Tetragonal CsRbF2 from first principles

The starting structure is that of CsF (Fm-3m), with 1/2 of the Cs replaced by Rb in one ordered arrangement.

VASP relaxed the cell in PBE, with PBE PAW potentials (F, Rb_sv, Cs_sv), a 520 eV cutoff, Gaussian smearing of 0.02 eV. That geometry also served for G0W0@PBE (VASP). A copy was also relaxed with the machine-learned potential PET-MAD-S 1.6 and r2SCAN+D3(BJ) (GPAW).

Computing times, on virtual CPUs of a shared server
Method | k-points | One run
PBE (VASP) | 7×7×5 | not given
r2SCAN+D3(BJ) (GPAW) | 7×7×5 | 2.7 min on 2 CPUs
HSE06@PBE (GPAW) | 4×4×3 | 69 s on 2 CPUs
G0W0@PBE (VASP) | 3×3×2 | not given
PET-MAD-S 1.6 | n/a | under 1 s on 1 CPU
One run is the wall time to compute the 4-atom cell from scratch, at fixed geometry with those k-points, plus any analysis of its bands, orbitals and charges, which differs between methods.

The G0W0@PBE gap is rough, as its k-mesh is coarse.

The crystal is tetragonal (P4/mmm). Its primitive cell in JSON:
{"lattice_angstrom": [[4.2094, 0.0, 0.0], [0.0, 4.2094, 0.0], [0.0, 0.0, 5.9432]], "species": ["F", "F", "Rb", "Cs"], "fractional": [[0.0, 0.0, 0.5], [0.5, 0.5, 0.0], [0.5, 0.5, 0.5], [0.0, 0.0, 0.0]]}

Cs has 6 F at 2.97 to 2.98 Å; Rb has 6 F at 2.97 to 2.98 Å.

Property | PBE | G0W0@PBE | PET-MAD-S 1.6 | r2SCAN+D3(BJ)
Band gap (eV) | 5.09 | 8.10 | n/a | 5.94
Formation energy (eV/atom) | −2.643 | n/a | −2.870 | −2.887
Volume per atom (Å³) | 26.33 | n/a | 24.94 | 24.67
Mean static permittivity | 10.8 | n/a | n/a | n/a
Bulk modulus (GPa) | 23 | n/a | 26 | n/a
Harmonic-mean electron mass (m_e) | 0.459 | n/a | n/a | 0.450

In PBE the gap is indirect; the valence edge is mainly F p; the conduction edge is mainly Rb s and Cs s.

At 0 K, PBE finds no imaginary vibration at the zone centre.